Computed properties of CsGdSeS (P2/m)

This crystal was built from CsGdS2 (R-3m) by making a 1 + 1 superlattice of S and Se (11-20) planes.

How was it computed?
Structure relaxed by PBEsol in our DFT code. Also run on that structure: the hybrid HSE06 (our DFT code).

Computing times, on virtual CPUs of a shared AMD EPYC server
Method | k-points | One run
PBEsol (our DFT code) | 6×4×3 | 90 s on 1 CPU
r2SCAN (VASP) | 6×4×3 | not given
TASK (VASP) | 6×4×3 | not given
HSE06 (our DFT code) | 4×2×2 | 75 s on 2 CPUs
HSE12s (our DFT code) | 4×2×2 | 84 s on 2 CPUs
One run is the wall time to compute the 8-atom cell from scratch, at fixed geometry with those k-points, plus any analysis of its bands, orbitals and charges, which differs between methods.

The formation energy's elemental references include the S8 molecule. PBEsol: Without U the 4f levels lie too near the Fermi level. HSE06: An open 4f shell can settle in one of several states, which need not be the lowest. Bulk CsGdSeS (1 + 1 superlattice) was computed with parallel spins. At its relaxed geometry under PBEsol, the lower of two antiparallel starts ends within 15 meV per magnetic atom, so the true order is left open.

Where are the atoms?
The crystal is monoclinic (P2/m). Its primitive cell in extended XYZ format, in Å:
8
Lattice="0 0 -4.1582 2.0545 -6.9008 0 -8.4477 -0.0055 0" pbc="T T T"
Se -1.005 -5.311 0
Se -5.388 -1.595 0
S -2.167 -1.887 -2.079
S -4.227 -5.02 -2.079
Cs 0 0 0
Cs 1.027 -3.45 -2.079
Gd -3.197 -3.453 0
Gd -4.224 -0.003 -2.079

What does the calculation predict?
Band gap (eV): PBEsol gives 1.52, HSE06 gives 2.44
Formation energy (eV/atom): PBEsol gives −1.817
Spin moment per atom (μB): PBEsol gives 1.75, HSE06 gives 1.75
Volume per atom (Å³): PBEsol gives 30.31

In PBEsol the valence edge is mainly Se p and S p; the conduction edge is mainly Gd d.

What is known of its stability?
At 0 K, PBEsol finds no imaginary vibration at the zone centre.